Relaxed structures: MgCNi3

Hydrostatic pressure was applied to MgCNi3. The atoms and the lattice relaxed at each pressure.

MgCNi3 (Pm-3m), relaxed in r2SCAN (VASP):
{"group": "Pm-3m", "cell": {"a": 3.784}, "sites": [["C", "1b", 0.5, 0.5, 0.5], ["Mg", "1a", 0, 0, 0], ["Ni", "3c", 0, 0.5, 0.5]]}

MgCNi3 (Pm-3m), at 3 GPa, relaxed in PBE (VASP):
{"group": "Pm-3m", "cell": {"a": 3.798}, "sites": [["C", "1b", 0.5, 0.5, 0.5], ["Mg", "1a", 0, 0, 0], ["Ni", "3c", 0, 0.5, 0.5]]}

MgCNi3 (Pm-3m), at 3 GPa, relaxed in r2SCAN (VASP):
{"group": "Pm-3m", "cell": {"a": 3.765}, "sites": [["C", "1b", 0.5, 0.5, 0.5], ["Mg", "1a", 0, 0, 0], ["Ni", "3c", 0, 0.5, 0.5]]}

MgCNi3 (Pm-3m), at 6 GPa, relaxed in PBE (VASP):
{"group": "Pm-3m", "cell": {"a": 3.779}, "sites": [["C", "1b", 0.5, 0.5, 0.5], ["Mg", "1a", 0, 0, 0], ["Ni", "3c", 0, 0.5, 0.5]]}

MgCNi3 (Pm-3m), at 6 GPa, relaxed in r2SCAN (VASP):
{"group": "Pm-3m", "cell": {"a": 3.747}, "sites": [["C", "1b", 0.5, 0.5, 0.5], ["Mg", "1a", 0, 0, 0], ["Ni", "3c", 0, 0.5, 0.5]]}

MgCNi3 (Pm-3m), at 9 GPa, relaxed in PBE (VASP):
{"group": "Pm-3m", "cell": {"a": 3.761}, "sites": [["C", "1b", 0.5, 0.5, 0.5], ["Mg", "1a", 0, 0, 0], ["Ni", "3c", 0, 0.5, 0.5]]}

MgCNi3 (Pm-3m), at 9 GPa, relaxed in PBEsol (Quantum ESPRESSO):
{"group": "Pm-3m", "cell": {"a": 3.719}, "sites": [["C", "1b", 0.5, 0.5, 0.5], ["Mg", "1a", 0, 0, 0], ["Ni", "3c", 0, 0.5, 0.5]]}

MgCNi3 (Pm-3m), at 9 GPa, relaxed in r2SCAN (VASP):
{"group": "Pm-3m", "cell": {"a": 3.73}, "sites": [["C", "1b", 0.5, 0.5, 0.5], ["Mg", "1a", 0, 0, 0], ["Ni", "3c", 0, 0.5, 0.5]]}

MgCNi3 (Pm-3m), at 12 GPa, relaxed in PBE (VASP):
{"group": "Pm-3m", "cell": {"a": 3.743}, "sites": [["C", "1b", 0.5, 0.5, 0.5], ["Mg", "1a", 0, 0, 0], ["Ni", "3c", 0, 0.5, 0.5]]}

MgCNi3 (Pm-3m), at 12 GPa, relaxed in r2SCAN (VASP):
{"group": "Pm-3m", "cell": {"a": 3.714}, "sites": [["C", "1b", 0.5, 0.5, 0.5], ["Mg", "1a", 0, 0, 0], ["Ni", "3c", 0, 0.5, 0.5]]}
